Relaxed structures: BaSe2Mo2O11

Biaxial strain was applied to BaSe2Mo2O11 in the (010) plane. Positive strain is tensile. Indices refer to the conventional cell of the ordered crystal (Cmc21). The atoms and the rest of the lattice relaxed, so that the only stress is the imposed one.

BaSe2Mo2O11 (Cmc21), relaxed in PBEsol (VASP):
{"group": "Cmc2_1", "cell": {"a": 15.898, "b": 7.909, "c": 7.796}, "sites": [["Ba", "4a", 0, 0.2276, 0.8294], ["Mo", "8b", 0.1075, 0.2659, 0.3405], ["O", "4a", 0, 0.1844, 0.4205], ["O", "8b", 0.0873, 0.2382, 0.125], ["O", "8b", 0.0904, 0.4789, 0.3681], ["O", "8b", 0.1399, 0.2296, 0.6039], ["O", "8b", 0.1423, 0.007, 0.8456], ["O", "8b", 0.2338, 0.2777, 0.3167], ["Se", "8b", 0.208, 0.0829, 0.689]]}

BaSe2Mo2O11 (Cmc21), relaxed in optB88-vdW (CP2K):
{"group": "Cmc2_1", "cell": {"a": 16.087, "b": 7.949, "c": 7.865}, "sites": [["Ba", "4a", 0, 0.2212, 0.8212], ["Mo", "8b", 0.1076, 0.2663, 0.3399], ["O", "4a", 0, 0.1808, 0.4213], ["O", "8b", 0.0881, 0.2394, 0.1235], ["O", "8b", 0.0914, 0.4806, 0.3702], ["O", "8b", 0.1406, 0.2325, 0.6039], ["O", "8b", 0.1429, 0.0068, 0.8466], ["O", "8b", 0.2339, 0.2736, 0.3201], ["Se", "8b", 0.2096, 0.0832, 0.6883]]}

BaSe2Mo2O11 (Cmc21), +0.75% biaxial strain in the (010) plane, relaxed in PBEsol (VASP):
{"group": "Cmc2_1", "cell": {"a": 16.017, "b": 7.833, "c": 7.855}, "sites": [["Ba", "4a", 0, 0.2254, 0.3312], ["Mo", "8b", 0.1071, 0.2642, 0.8409], ["O", "4a", 0, 0.1825, 0.9204], ["O", "8b", 0.0859, 0.2361, 0.6275], ["O", "8b", 0.0904, 0.4794, 0.8685], ["O", "8b", 0.1402, 0.2302, 0.1029], ["O", "8b", 0.1428, 0.0095, 0.3464], ["O", "8b", 0.2327, 0.2764, 0.8129], ["Se", "8b", 0.208, 0.0832, 0.1889]]}

BaSe2Mo2O11 (Cmc21), +0.75% biaxial strain in the (010) plane, relaxed in optB88-vdW (CP2K):
{"group": "Cmc2_1", "cell": {"a": 16.222, "b": 7.874, "c": 7.917}, "sites": [["Ba", "4a", 0, 0.2196, 0.3209], ["Mo", "8b", 0.1072, 0.2646, 0.8403], ["O", "4a", 0, 0.1787, 0.9214], ["O", "8b", 0.0865, 0.2376, 0.626], ["O", "8b", 0.0912, 0.481, 0.8711], ["O", "8b", 0.1409, 0.2332, 0.1033], ["O", "8b", 0.1434, 0.009, 0.3476], ["O", "8b", 0.2328, 0.273, 0.8162], ["Se", "8b", 0.2095, 0.0833, 0.1881]]}

BaSe2Mo2O11 (Cmc21), +1.5% biaxial strain in the (010) plane, relaxed in PBEsol (VASP):
{"group": "Cmc2_1", "cell": {"a": 16.137, "b": 7.761, "c": 7.913}, "sites": [["Ba", "4a", 0, 0.2234, 0.6664], ["Mo", "8b", 0.1068, 0.2626, 0.1587], ["O", "4a", 0, 0.1807, 0.0802], ["O", "8b", 0.0849, 0.2343, 0.3702], ["O", "8b", 0.0904, 0.4798, 0.1309], ["O", "8b", 0.1405, 0.2307, 0.8982], ["O", "8b", 0.1433, 0.0119, 0.6531], ["O", "8b", 0.2318, 0.2756, 0.1906], ["Se", "8b", 0.208, 0.0833, 0.8114]]}

BaSe2Mo2O11 (Cmc21), +1.5% biaxial strain in the (010) plane, relaxed in optB88-vdW (CP2K):
{"group": "Cmc2_1", "cell": {"a": 16.343, "b": 7.805, "c": 7.976}, "sites": [["Ba", "4a", 0, 0.219, 0.6786], ["Mo", "8b", 0.107, 0.2638, 0.1596], ["O", "4a", 0, 0.1786, 0.0793], ["O", "8b", 0.0857, 0.2369, 0.3722], ["O", "8b", 0.0917, 0.4823, 0.129], ["O", "8b", 0.141, 0.2344, 0.8971], ["O", "8b", 0.1434, 0.0109, 0.652], ["O", "8b", 0.2321, 0.2724, 0.1856], ["Se", "8b", 0.2092, 0.0839, 0.8116]]}

BaSe2Mo2O11 (Cmc21), +2.25% biaxial strain in the (010) plane, relaxed in PBEsol (VASP):
{"group": "Cmc2_1", "cell": {"a": 16.256, "b": 7.695, "c": 7.972}, "sites": [["Ba", "4a", 0, 0.2217, 0.3364], ["Mo", "8b", 0.1066, 0.2613, 0.8418], ["O", "4a", 0, 0.1793, 0.9193], ["O", "8b", 0.084, 0.2327, 0.6321], ["O", "8b", 0.0904, 0.4804, 0.8696], ["O", "8b", 0.141, 0.2312, 0.1006], ["O", "8b", 0.1437, 0.0142, 0.3471], ["O", "8b", 0.2309, 0.2752, 0.8064], ["Se", "8b", 0.208, 0.0834, 0.1884]]}

BaSe2Mo2O11 (Cmc21), +2.25% biaxial strain in the (010) plane, relaxed in optB88-vdW (CP2K):
{"group": "Cmc2_1", "cell": {"a": 16.463, "b": 7.745, "c": 8.035}, "sites": [["Ba", "4a", 0, 0.2183, 0.6775], ["Mo", "8b", 0.1068, 0.2618, 0.1594], ["O", "4a", 0, 0.1778, 0.0795], ["O", "8b", 0.0848, 0.2348, 0.3701], ["O", "8b", 0.092, 0.4821, 0.1288], ["O", "8b", 0.1411, 0.2344, 0.8977], ["O", "8b", 0.1438, 0.0131, 0.651], ["O", "8b", 0.2314, 0.271, 0.1892], ["Se", "8b", 0.2091, 0.0842, 0.8115]]}

BaSe2Mo2O11 (Cmc21), +2.25% biaxial strain in the (010) plane, other dimensions held, relaxed in PBEsol (VASP):
{"group": "Cmc2_1", "cell": {"a": 16.256, "b": 7.909, "c": 7.972}, "sites": [["Ba", "4a", 0, 0.2295, 0.338], ["Mo", "8b", 0.1069, 0.2603, 0.8416], ["O", "4a", 0, 0.1813, 0.9167], ["O", "8b", 0.0853, 0.2343, 0.6311], ["O", "8b", 0.0894, 0.473, 0.8703], ["O", "8b", 0.1405, 0.2272, 0.1012], ["O", "8b", 0.1435, 0.0115, 0.3448], ["O", "8b", 0.2314, 0.2778, 0.8084], ["Se", "8b", 0.208, 0.0839, 0.1891]]}

BaSe2Mo2O11 (Cmc21), +2.25% biaxial strain in the (010) plane, other dimensions held, relaxed in optB88-vdW (CP2K):
{"group": "Cmc2_1", "cell": {"a": 16.463, "b": 7.943, "c": 8.035}, "sites": [["Ba", "4a", 0, 0.2236, 0.3243], ["Mo", "8b", 0.1072, 0.2613, 0.8403], ["O", "4a", 0, 0.1798, 0.9178], ["O", "8b", 0.0862, 0.2367, 0.6288], ["O", "8b", 0.0912, 0.4758, 0.8713], ["O", "8b", 0.1405, 0.2308, 0.1027], ["O", "8b", 0.1435, 0.0106, 0.3463], ["O", "8b", 0.2321, 0.2732, 0.8139], ["Se", "8b", 0.2091, 0.0851, 0.1894]]}
